Relaxed structures: Zr2Ti2Cr3N7

The amount of C in Zr2Ti2Cr3N7 was varied, by putting it in place of one N atom (site 1 of 7) in cells of 42 and 14 atoms. In each cell the atoms and the lattice relaxed.

C substituting for N (site 1 of 7) in Zr2Ti2Cr3N7 (R3m), 4.76% C, spin-polarized, relaxed in r2SCAN:
42
Lattice="-4.6039 -2.658 -0.0001 -4.6039 2.6581 -0.0003 1.5339 -0.8856 -17.203" pbc="T T T"
Cr -4.605 -0.894 -17.022
Cr -1.528 -0.881 -17.021
Cr -3.078 1.777 -17.022
N -3.084 -1.78 -15.772
N -4.604 0.902 -15.772
N -1.521 0.878 -15.772
Cr -6.139 0.001 -14.634
Cr -3.07 0 -14.634
Cr -0.001 0 -14.619
N -4.604 -0.879 -13.473
N -1.541 -0.889 -13.473
N -3.064 1.769 -13.473
Ti -3.066 -1.77 -12.31
Ti -4.604 0.883 -12.311
Ti -1.538 0.888 -12.308
N -6.139 0.001 -11.099
N -3.07 0 -11.099
N 0 0 -11.1
Cr -4.605 -0.885 -9.982
Cr -1.536 -0.886 -9.982
Cr -3.07 1.772 -9.983
N -3.07 -1.772 -8.825
N -4.604 0.887 -8.825
N -1.535 0.886 -8.824
Ti -6.139 0 -7.603
Ti -3.069 0 -7.603
Ti -0.001 0 -7.603
N -4.601 -0.884 -6.46
N -1.535 -0.889 -6.46
N -3.073 1.774 -6.46
Zr -1.535 0.886 -5.055
Zr -3.069 -1.772 -5.048
Zr -4.604 0.886 -5.048
N -6.139 -0.001 -3.644
N -3.069 0.001 -3.644
N -0.001 0.001 -3.644
Zr -4.61 -0.889 -2.267
Zr -1.535 -0.879 -2.267
Zr -3.063 1.768 -2.267
N -3.069 -1.772 -0.894
N -4.604 0.886 -0.894
C -1.535 0.886 -0.88

C substituting for N (site 1 of 7) in Zr2Ti2Cr3N7 (R3m), 4.76% C, spin-polarized, relaxed in PBEsol:
42
Lattice="-4.5684 -2.6372 -0.0003 -4.5687 2.6377 -0.0006 1.5213 -0.8783 -16.8337" pbc="T T T"
Cr -4.569 -0.915 -16.643
Cr -1.492 -0.861 -16.643
Cr 1.49 -0.861 -16.643
N -3.066 -1.768 -15.402
N -4.57 0.902 -15.402
N -1.506 0.869 -15.403
Cr -6.094 0.002 -14.328
Cr -3.048 0.002 -14.327
Cr -0.003 0.002 -14.287
N -4.571 -0.868 -13.208
N -1.533 -0.883 -13.208
N -3.039 1.754 -13.208
Ti -3.047 -1.755 -12.052
Ti -4.572 0.879 -12.052
Ti -1.528 0.882 -12.049
N -6.092 0.001 -10.865
N -3.047 0.001 -10.864
N -0.001 0 -10.864
Cr -4.57 -0.878 -9.792
Cr -1.524 -0.878 -9.792
Cr -3.047 1.759 -9.793
N -3.046 -1.758 -8.681
N -4.569 0.88 -8.681
N -1.523 0.88 -8.68
Ti -6.091 0 -7.506
Ti -3.045 0 -7.506
Ti 0 0 -7.506
N -4.566 -0.877 -6.341
N -1.523 -0.882 -6.34
N -3.048 1.76 -6.341
Zr -1.523 0.879 -4.95
Zr -3.046 -1.758 -4.943
Zr -4.569 0.88 -4.944
N -6.091 -0.003 -3.558
N -3.042 0.002 -3.558
N -0.003 0.002 -3.557
Zr -4.567 -0.879 -2.172
Zr -1.522 -0.88 -2.171
Zr -3.046 1.758 -2.172
N -3.045 -1.758 -0.779
N -4.568 0.879 -0.779
C -1.522 0.879 -0.784

C substituting for N (site 1 of 7) in Zr2Ti2Cr3N7 (R3m), 14.3% C, spin-polarized, relaxed in r2SCAN:
14
Lattice="-3.0766 0 0 1.5383 -2.6644 0 1.5383 0.8881 17.2633" pbc="T T T"
Cr 0 0 0.143
N -1.538 -0.888 1.495
Cr 0 -1.776 2.557
N 0 0 3.792
Ti -1.538 -0.888 4.919
N 0 -1.776 6.137
Cr 0 0 7.254
N -1.538 -0.888 8.412
Ti 0 -1.776 9.625
N 0 0 10.784
Zr 1.538 -0.888 12.171
N 0 -1.776 13.555
Zr 0 0 14.988
C 1.538 -0.888 16.379

C substituting for N (site 1 of 7) in Zr2Ti2Cr3N7 (R3m), 14.3% C, spin-polarized, relaxed in PBEsol:
14
Lattice="-3.0445 0 0 1.5222 -2.6366 0 1.5222 0.8789 16.8877" pbc="T T T"
Cr 0 0 0.204
N -1.522 -0.879 1.492
Cr 0 -1.758 2.482
N 0 0 3.657
Ti -1.522 -0.879 4.812
N 0 -1.758 5.992
Cr 0 0 7.052
N -1.522 -0.879 8.177
Ti 0 -1.758 9.355
N 0 0 10.518
Zr 1.522 -0.879 11.907
N 0 -1.758 13.293
Zr 0 0 14.705
C 1.522 -0.879 16.126
